Relaxed structures: Si2GeSn

In Si2GeSn, one Sn atom in 12 (next to 3 Ge and 1 Si) was replaced by Mg, Sb or Bi. All runs used one cell of 48 atoms, in which the atoms and the lattice relaxed.

Si2GeSn (P3m1), relaxed in r2SCAN:
{"group": "P3m1", "cell": {"a": 4.091, "c": 20.047}, "sites": [["Ge", "1a", 0, 0, 0.2558], ["Ge", "1a", 0, 0, 0.887], ["Ge", "1c", "2/3", "1/3", 0.4119], ["Si", "1a", 0, 0, 0.3747], ["Si", "1b", "1/3", "2/3", 0.0762], ["Si", "1b", "1/3", "2/3", 0.7079], ["Si", "1c", "2/3", "1/3", 0.0413], ["Si", "1c", "2/3", "1/3", 0.5317], ["Si", "1c", "2/3", "1/3", 0.9239], ["Sn", "1a", 0, 0, 0.7547], ["Sn", "1b", "1/3", "2/3", 0.206], ["Sn", "1b", "1/3", "2/3", 0.5787]]}

Si2GeSn (P3m1), relaxed in PBEsol:
{"group": "P3m1", "cell": {"a": 4.087, "c": 19.969}, "sites": [["Ge", "1a", 0, 0, 0.2562], ["Ge", "1a", 0, 0, 0.8878], ["Ge", "1b", "1/3", "2/3", 0.4113], ["Si", "1a", 0, 0, 0.3755], ["Si", "1b", "1/3", "2/3", 0.0414], ["Si", "1b", "1/3", "2/3", 0.5313], ["Si", "1b", "1/3", "2/3", 0.9237], ["Si", "1c", "2/3", "1/3", 0.0753], ["Si", "1c", "2/3", "1/3", 0.7081], ["Sn", "1a", 0, 0, 0.7555], ["Sn", "1c", "2/3", "1/3", 0.2051], ["Sn", "1c", "2/3", "1/3", 0.5789]]}

Si2GeSn (P3m1), relaxed in r2SCAN+SOC:
{"group": "P3m1", "cell": {"a": 4.091, "c": 20.039}, "sites": [["Ge", "1a", 0, 0, 0.2558], ["Ge", "1a", 0, 0, 0.8872], ["Ge", "1b", "1/3", "2/3", 0.4119], ["Si", "1a", 0, 0, 0.3747], ["Si", "1b", "1/3", "2/3", 0.0413], ["Si", "1b", "1/3", "2/3", 0.5317], ["Si", "1b", "1/3", "2/3", 0.9238], ["Si", "1c", "2/3", "1/3", 0.076], ["Si", "1c", "2/3", "1/3", 0.7081], ["Sn", "1a", 0, 0, 0.755], ["Sn", "1c", "2/3", "1/3", 0.2057], ["Sn", "1c", "2/3", "1/3", 0.5788]]}

Mg substituting for Sn (next to 3 Ge and 1 Si) in Si2GeSn (P3m1), 1 in 12, relaxed in r2SCAN:
{"group": "P3m1", "cell": {"a": 8.122, "c": 20.251}, "sites": [["Ge", "1b", "1/3", "2/3", 0.1161], ["Ge", "1b", "1/3", "2/3", 0.7442], ["Ge", "1c", "2/3", "1/3", 0.5857], ["Ge", "3d", 0.167, 0.3339, 0.5867], ["Ge", "3d", 0.3179, 0.159, 0.7408], ["Ge", "3d", 0.3328, 0.1664, 0.1126], ["Mg", "1a", 0, 0, 0.8058], ["Si", "1a", 0, 0, 0.2922], ["Si", "1a", 0, 0, 0.9304], ["Si", "1b", "1/3", "2/3", 0.6258], ["Si", "1c", "2/3", "1/3", 0.0756], ["Si", "1c", "2/3", "1/3", 0.468], ["Si", "1c", "2/3", "1/3", 0.9588], ["Si", "3d", 0.0005, 0.5003, 0.9239], ["Si", "3d", 0.1664, 0.3327, 0.9608], ["Si", "3d", 0.167, 0.3341, 0.4682], ["Si", "3d", 0.1686, 0.3373, 0.0769], ["Si", "3d", 0.3349, 0.1675, 0.6242], ["Si", "3d", 0.5006, 0.0011, 0.2923], ["Sn", "1a", 0, 0, 0.4202], ["Sn", "1b", "1/3", "2/3", 0.2459], ["Sn", "3d", 0.3332, 0.1666, 0.2437], ["Sn", "3d", 0.5002, 0.0004, 0.4197], ["Sn", "3d", 0.5028, 0.0055, 0.7938]]}

Mg substituting for Sn (next to 3 Ge and 1 Si) in Si2GeSn (P3m1), 1 in 12, relaxed in PBEsol:
{"group": "P3m1", "cell": {"a": 8.098, "c": 20.204}, "sites": [["Ge", "1b", "1/3", "2/3", 0.1169], ["Ge", "1b", "1/3", "2/3", 0.7447], ["Ge", "1c", "2/3", "1/3", 0.5866], ["Ge", "3d", 0.1671, 0.3343, 0.5865], ["Ge", "3d", 0.3115, 0.1557, 0.7409], ["Ge", "3d", 0.3325, 0.1663, 0.1117], ["Mg", "1a", 0, 0, 0.81], ["Si", "1a", 0, 0, 0.2919], ["Si", "1a", 0, 0, 0.9342], ["Si", "1b", "1/3", "2/3", 0.6261], ["Si", "1c", "2/3", "1/3", 0.0753], ["Si", "1c", "2/3", "1/3", 0.4687], ["Si", "1c", "2/3", "1/3", 0.9586], ["Si", "3d", 0.0001, 0.5, 0.9236], ["Si", "3d", 0.1672, 0.3344, 0.4679], ["Si", "3d", 0.1673, 0.3347, 0.9608], ["Si", "3d", 0.1692, 0.3384, 0.0769], ["Si", "3d", 0.334, 0.167, 0.624], ["Si", "3d", 0.5011, 0.0022, 0.2921], ["Sn", "1a", 0, 0, 0.4198], ["Sn", "1b", "1/3", "2/3", 0.2466], ["Sn", "3d", 0.3329, 0.1665, 0.2429], ["Sn", "3d", 0.5006, 0.0012, 0.4194], ["Sn", "3d", 0.504, 0.008, 0.7935]]}

Mg substituting for Sn (next to 3 Ge and 1 Si) in Si2GeSn (P3m1), 1 in 12, relaxed in r2SCAN+SOC:
{"group": "P3m1", "cell": {"a": 8.12, "c": 20.246}, "sites": [["Ge", "1b", "1/3", "2/3", 0.1162], ["Ge", "1b", "1/3", "2/3", 0.7442], ["Ge", "1c", "2/3", "1/3", 0.5857], ["Ge", "3d", 0.1669, 0.3339, 0.5867], ["Ge", "3d", 0.318, 0.159, 0.7408], ["Ge", "3d", 0.3328, 0.1664, 0.1126], ["Mg", "1a", 0, 0, 0.8058], ["Si", "1a", 0, 0, 0.2922], ["Si", "1a", 0, 0, 0.9303], ["Si", "1b", "1/3", "2/3", 0.6258], ["Si", "1c", "2/3", "1/3", 0.0756], ["Si", "1c", "2/3", "1/3", 0.4679], ["Si", "1c", "2/3", "1/3", 0.9588], ["Si", "3d", 0.0005, 0.5003, 0.9239], ["Si", "3d", 0.1664, 0.3327, 0.9608], ["Si", "3d", 0.167, 0.3341, 0.4682], ["Si", "3d", 0.1686, 0.3372, 0.0769], ["Si", "3d", 0.335, 0.1675, 0.6242], ["Si", "3d", 0.5006, 0.0011, 0.2923], ["Sn", "1a", 0, 0, 0.4202], ["Sn", "1b", "1/3", "2/3", 0.246], ["Sn", "3d", 0.3332, 0.1666, 0.2437], ["Sn", "3d", 0.5002, 0.0004, 0.4197], ["Sn", "3d", 0.5028, 0.0055, 0.7938]]}

Sb substituting for Sn (next to 3 Ge and 1 Si) in Si2GeSn (P3m1), 1 in 12, relaxed in r2SCAN:
{"group": "P3m1", "cell": {"a": 8.205, "c": 19.979}, "sites": [["Ge", "1b", "1/3", "2/3", 0.1114], ["Ge", "1b", "1/3", "2/3", 0.7432], ["Ge", "1c", "2/3", "1/3", 0.5895], ["Ge", "3d", 0.1668, 0.3336, 0.588], ["Ge", "3d", 0.3332, 0.1666, 0.1122], ["Ge", "3d", 0.3407, 0.1704, 0.7437], ["Sb", "1a", 0, 0, 0.7938], ["Si", "1a", 0, 0, 0.2915], ["Si", "1a", 0, 0, 0.9262], ["Si", "1b", "1/3", "2/3", 0.624], ["Si", "1c", "2/3", "1/3", 0.0767], ["Si", "1c", "2/3", "1/3", 0.4687], ["Si", "1c", "2/3", "1/3", 0.9589], ["Si", "3d", 0.0001, 0.5, 0.2916], ["Si", "3d", 0.1658, 0.3316, 0.0761], ["Si", "3d", 0.1666, 0.3332, 0.4679], ["Si", "3d", 0.167, 0.334, 0.9582], ["Si", "3d", 0.3314, 0.1657, 0.624], ["Si", "3d", 0.5003, 0.0005, 0.926], ["Sn", "1a", 0, 0, 0.4211], ["Sn", "1b", "1/3", "2/3", 0.2446], ["Sn", "3d", 0.0045, 0.5023, 0.7964], ["Sn", "3d", 0.3334, 0.1667, 0.2449], ["Sn", "3d", 0.5002, 0.0003, 0.4213]]}

Sb substituting for Sn (next to 3 Ge and 1 Si) in Si2GeSn (P3m1), 1 in 12, relaxed in PBEsol:
{"group": "P3m1", "cell": {"a": 8.187, "c": 19.915}, "sites": [["Ge", "1b", "1/3", "2/3", 0.1109], ["Ge", "1b", "1/3", "2/3", 0.7431], ["Ge", "1c", "2/3", "1/3", 0.5899], ["Ge", "3d", 0.1668, 0.3335, 0.5882], ["Ge", "3d", 0.3332, 0.1666, 0.1119], ["Ge", "3d", 0.3413, 0.1706, 0.7439], ["Sb", "1a", 0, 0, 0.7942], ["Si", "1a", 0, 0, 0.2913], ["Si", "1a", 0, 0, 0.9266], ["Si", "1b", "1/3", "2/3", 0.6236], ["Si", "1c", "2/3", "1/3", 0.0767], ["Si", "1c", "2/3", "1/3", 0.4688], ["Si", "1c", "2/3", "1/3", 0.9586], ["Si", "3d", 0.0001, 0.5001, 0.2914], ["Si", "3d", 0.1657, 0.3314, 0.0761], ["Si", "3d", 0.1666, 0.3332, 0.4677], ["Si", "3d", 0.1672, 0.3344, 0.9581], ["Si", "3d", 0.3312, 0.1656, 0.6239], ["Si", "3d", 0.5, 0.0001, 0.9266], ["Sn", "1a", 0, 0, 0.4209], ["Sn", "1b", "1/3", "2/3", 0.2442], ["Sn", "3d", 0.0049, 0.5025, 0.7969], ["Sn", "3d", 0.3335, 0.1667, 0.2446], ["Sn", "3d", 0.5002, 0.0004, 0.4211]]}

Sb substituting for Sn (next to 3 Ge and 1 Si) in Si2GeSn (P3m1), 1 in 12, relaxed in r2SCAN+SOC:
{"group": "P3m1", "cell": {"a": 8.204, "c": 19.975}, "sites": [["Ge", "1b", "1/3", "2/3", 0.1114], ["Ge", "1b", "1/3", "2/3", 0.7432], ["Ge", "1c", "2/3", "1/3", 0.5895], ["Ge", "3d", 0.1668, 0.3336, 0.588], ["Ge", "3d", 0.3332, 0.1666, 0.1122], ["Ge", "3d", 0.3407, 0.1704, 0.7437], ["Sb", "1a", 0, 0, 0.7938], ["Si", "1a", 0, 0, 0.2915], ["Si", "1a", 0, 0, 0.9263], ["Si", "1b", "1/3", "2/3", 0.624], ["Si", "1c", "2/3", "1/3", 0.0767], ["Si", "1c", "2/3", "1/3", 0.4687], ["Si", "1c", "2/3", "1/3", 0.9589], ["Si", "3d", 0.0001, 0.5, 0.2916], ["Si", "3d", 0.1658, 0.3316, 0.0761], ["Si", "3d", 0.1666, 0.3332, 0.4678], ["Si", "3d", 0.1671, 0.3341, 0.9582], ["Si", "3d", 0.3314, 0.1657, 0.6239], ["Si", "3d", 0.5002, 0.0004, 0.926], ["Sn", "1a", 0, 0, 0.4211], ["Sn", "1b", "1/3", "2/3", 0.2446], ["Sn", "3d", 0.0045, 0.5023, 0.7963], ["Sn", "3d", 0.3334, 0.1667, 0.2449], ["Sn", "3d", 0.5002, 0.0003, 0.4213]]}

Bi substituting for Sn (next to 3 Ge and 1 Si) in Si2GeSn (P3m1), 1 in 12, relaxed in r2SCAN:
{"group": "P3m1", "cell": {"a": 8.216, "c": 20.025}, "sites": [["Bi", "1a", 0, 0, 0.7946], ["Ge", "1b", "1/3", "2/3", 0.1127], ["Ge", "1b", "1/3", "2/3", 0.7429], ["Ge", "1c", "2/3", "1/3", 0.5874], ["Ge", "3d", 0.1668, 0.3336, 0.5878], ["Ge", "3d", 0.3334, 0.1667, 0.1125], ["Ge", "3d", 0.3475, 0.1737, 0.7423], ["Si", "1a", 0, 0, 0.2915], ["Si", "1a", 0, 0, 0.9305], ["Si", "1b", "1/3", "2/3", 0.6237], ["Si", "1c", "2/3", "1/3", 0.0766], ["Si", "1c", "2/3", "1/3", 0.4673], ["Si", "1c", "2/3", "1/3", 0.9587], ["Si", "3d", 0, 0.5, 0.2916], ["Si", "3d", 0.0007, 0.5004, 0.9259], ["Si", "3d", 0.1665, 0.333, 0.0769], ["Si", "3d", 0.1666, 0.3332, 0.4677], ["Si", "3d", 0.1684, 0.3368, 0.9594], ["Si", "3d", 0.3331, 0.1665, 0.6231], ["Sn", "1a", 0, 0, 0.421], ["Sn", "1b", "1/3", "2/3", 0.2453], ["Sn", "3d", 0.0002, 0.5001, 0.421], ["Sn", "3d", 0.0046, 0.5023, 0.7961], ["Sn", "3d", 0.3335, 0.1667, 0.2451]]}

Bi substituting for Sn (next to 3 Ge and 1 Si) in Si2GeSn (P3m1), 1 in 12, relaxed in PBEsol:
{"group": "P3m1", "cell": {"a": 8.197, "c": 19.96}, "sites": [["Bi", "1a", 0, 0, 0.7948], ["Ge", "1b", "1/3", "2/3", 0.1122], ["Ge", "1b", "1/3", "2/3", 0.7429], ["Ge", "1c", "2/3", "1/3", 0.5877], ["Ge", "3d", 0.1668, 0.3335, 0.5879], ["Ge", "3d", "1/3", "1/6", 0.1122], ["Ge", "3d", 0.3483, 0.1741, 0.7424], ["Si", "1a", 0, 0, 0.2914], ["Si", "1a", 0, 0, 0.9307], ["Si", "1b", "1/3", "2/3", 0.6234], ["Si", "1c", "2/3", "1/3", 0.0767], ["Si", "1c", "2/3", "1/3", 0.4673], ["Si", "1c", "2/3", "1/3", 0.9587], ["Si", "3d", 0.0001, 0.5, 0.2914], ["Si", "3d", 0.0006, 0.5003, 0.9265], ["Si", "3d", 0.1664, 0.3328, 0.0769], ["Si", "3d", 0.1666, 0.3332, 0.4676], ["Si", "3d", 0.1683, 0.3365, 0.9592], ["Si", "3d", 0.333, 0.1665, 0.6229], ["Sn", "1a", 0, 0, 0.4209], ["Sn", "1b", "1/3", "2/3", 0.2449], ["Sn", "3d", 0.0002, 0.5001, 0.4208], ["Sn", "3d", 0.005, 0.5025, 0.7967], ["Sn", "3d", 0.3335, 0.1667, 0.2448]]}

Bi substituting for Sn (next to 3 Ge and 1 Si) in Si2GeSn (P3m1), 1 in 12, relaxed in r2SCAN+SOC:
{"group": "P3m1", "cell": {"a": 8.214, "c": 20.024}, "sites": [["Bi", "1a", 0, 0, 0.7945], ["Ge", "1b", "1/3", "2/3", 0.1128], ["Ge", "1b", "1/3", "2/3", 0.7428], ["Ge", "1c", "2/3", "1/3", 0.5873], ["Ge", "3d", 0.1668, 0.3337, 0.5878], ["Ge", "3d", 0.3333, 0.1667, 0.1126], ["Ge", "3d", 0.3479, 0.174, 0.7422], ["Si", "1a", 0, 0, 0.2915], ["Si", "1a", 0, 0, 0.9305], ["Si", "1b", "1/3", "2/3", 0.6237], ["Si", "1c", "2/3", "1/3", 0.0767], ["Si", "1c", "2/3", "1/3", 0.4672], ["Si", "1c", "2/3", "1/3", 0.9588], ["Si", "3d", 0.0001, 0.5, 0.2916], ["Si", "3d", 0.0005, 0.5003, 0.9259], ["Si", "3d", 0.1665, 0.333, 0.077], ["Si", "3d", 0.1666, 0.3332, 0.4677], ["Si", "3d", 0.1683, 0.3366, 0.9594], ["Si", "3d", 0.3331, 0.1666, 0.623], ["Sn", "1a", 0, 0, 0.421], ["Sn", "1b", "1/3", "2/3", 0.2453], ["Sn", "3d", 0.0003, 0.5001, 0.421], ["Sn", "3d", 0.0046, 0.5023, 0.7961], ["Sn", "3d", 0.3334, 0.1667, 0.2451]]}
